Relaxed structures: HfTaNbC3

A uniaxial stress strained HfTaNbC3 along [100]. Positive strain is tensile. Indices refer to the conventional cell of the ordered crystal (Imm2). The atoms and the rest of the lattice relaxed, so that the only stress is the imposed one.

HfTaNbC3 (Imm2), -0.5% uniaxial strain along [100], relaxed in r2SCAN:
{"group": "Imm2", "cell": {"a": 3.181, "b": 4.527, "c": 9.606}, "sites": [["C", "2b", 0, 0.5, 0.3315], ["C", "2b", 0, 0.5, 0.6706], ["C", "2b", 0, 0.5, 0.9974], ["Hf", "2a", 0, 0, 0.0003], ["Nb", "2a", 0, 0, 0.6654], ["Ta", "2a", 0, 0, 0.3347]]}

HfTaNbC3 (Imm2), -0.5% uniaxial strain along [100], relaxed in PBEsol:
{"group": "Imm2", "cell": {"a": 3.161, "b": 4.498, "c": 9.548}, "sites": [["C", "2b", 0, 0.5, 0.3312], ["C", "2b", 0, 0.5, 0.6705], ["C", "2b", 0, 0.5, 0.9979], ["Hf", "2a", 0, 0, 0.0003], ["Nb", "2a", 0, 0, 0.6655], ["Ta", "2a", 0, 0, 0.3345]]}

HfTaNbC3 (Imm2), -0.5% uniaxial strain along [100], relaxed in HSE06:
{"group": "Imm2", "cell": {"a": 3.172, "b": 4.506, "c": 9.58}, "sites": [["C", "2b", 0, 0.5, 0.331], ["C", "2b", 0, 0.5, 0.6707], ["C", "2b", 0, 0.5, 0.998], ["Hf", "2a", 0, 0, 0.0002], ["Nb", "2a", 0, 0, 0.6652], ["Ta", "2a", 0, 0, 0.335]]}

HfTaNbC3 (Imm2), -1% uniaxial strain along [100], relaxed in r2SCAN:
{"group": "Imm2", "cell": {"a": 3.165, "b": 4.53, "c": 9.621}, "sites": [["C", "2b", 0, 0.5, 0.3315], ["C", "2b", 0, 0.5, 0.6707], ["C", "2b", 0, 0.5, 0.9974], ["Hf", "2a", 0, 0, 0.0003], ["Nb", "2a", 0, 0, 0.6655], ["Ta", "2a", 0, 0, 0.3347]]}

HfTaNbC3 (Imm2), -1% uniaxial strain along [100], relaxed in PBEsol:
{"group": "Imm2", "cell": {"a": 3.145, "b": 4.5, "c": 9.565}, "sites": [["C", "2b", 0, 0.5, 0.3312], ["C", "2b", 0, 0.5, 0.6706], ["C", "2b", 0, 0.5, 0.998], ["Hf", "2a", 0, 0, 0.0003], ["Nb", "2a", 0, 0, 0.6655], ["Ta", "2a", 0, 0, 0.3345]]}

HfTaNbC3 (Imm2), -1% uniaxial strain along [100], relaxed in HSE06:
{"group": "Imm2", "cell": {"a": 3.156, "b": 4.508, "c": 9.596}, "sites": [["C", "2b", 0, 0.5, 0.3309], ["C", "2b", 0, 0.5, 0.6707], ["C", "2b", 0, 0.5, 0.998], ["Hf", "2a", 0, 0, 0.0002], ["Nb", "2a", 0, 0, 0.6652], ["Ta", "2a", 0, 0, 0.3349]]}

HfTaNbC3 (Imm2), -1.5% uniaxial strain along [100], relaxed in r2SCAN:
{"group": "Imm2", "cell": {"a": 3.149, "b": 4.533, "c": 9.636}, "sites": [["C", "2b", 0, 0.5, 0.3315], ["C", "2b", 0, 0.5, 0.6707], ["C", "2b", 0, 0.5, 0.9974], ["Hf", "2a", 0, 0, 0.0003], ["Nb", "2a", 0, 0, 0.6655], ["Ta", "2a", 0, 0, 0.3346]]}

HfTaNbC3 (Imm2), -1.5% uniaxial strain along [100], relaxed in PBEsol:
{"group": "Imm2", "cell": {"a": 3.129, "b": 4.503, "c": 9.582}, "sites": [["C", "2b", 0, 0.5, 0.3311], ["C", "2b", 0, 0.5, 0.6706], ["C", "2b", 0, 0.5, 0.998], ["Hf", "2a", 0, 0, 0.0004], ["Nb", "2a", 0, 0, 0.6656], ["Ta", "2a", 0, 0, 0.3344]]}

HfTaNbC3 (Imm2), -1.5% uniaxial strain along [100], relaxed in HSE06:
{"group": "Imm2", "cell": {"a": 3.14, "b": 4.51, "c": 9.613}, "sites": [["C", "2b", 0, 0.5, 0.3309], ["C", "2b", 0, 0.5, 0.6707], ["C", "2b", 0, 0.5, 0.998], ["Hf", "2a", 0, 0, 0.0003], ["Nb", "2a", 0, 0, 0.6653], ["Ta", "2a", 0, 0, 0.3348]]}

HfTaNbC3 (Imm2), -1.5% uniaxial strain along [100], other dimensions held, relaxed in r2SCAN:
{"group": "Imm2", "cell": {"a": 3.149, "b": 4.524, "c": 9.592}, "sites": [["C", "2b", 0, 0.5, 0.3315], ["C", "2b", 0, 0.5, 0.6706], ["C", "2b", 0, 0.5, 0.9975], ["Hf", "2a", 0, 0, 0.0003], ["Nb", "2a", 0, 0, 0.6654], ["Ta", "2a", 0, 0, 0.3347]]}

HfTaNbC3 (Imm2), -1.5% uniaxial strain along [100], other dimensions held, relaxed in PBEsol:
{"group": "Imm2", "cell": {"a": 3.129, "b": 4.495, "c": 9.532}, "sites": [["C", "2b", 0, 0.5, 0.3311], ["C", "2b", 0, 0.5, 0.6705], ["C", "2b", 0, 0.5, 0.9981], ["Hf", "2a", 0, 0, 0.0003], ["Nb", "2a", 0, 0, 0.6655], ["Ta", "2a", 0, 0, 0.3345]]}

HfTaNbC3 (Imm2), -1.5% uniaxial strain along [100], other dimensions held, relaxed in HSE06:
{"group": "Imm2", "cell": {"a": 3.14, "b": 4.504, "c": 9.564}, "sites": [["C", "2b", 0, 0.5, 0.3309], ["C", "2b", 0, 0.5, 0.6707], ["C", "2b", 0, 0.5, 0.9981], ["Hf", "2a", 0, 0, 0.0002], ["Nb", "2a", 0, 0, 0.6652], ["Ta", "2a", 0, 0, 0.3349]]}
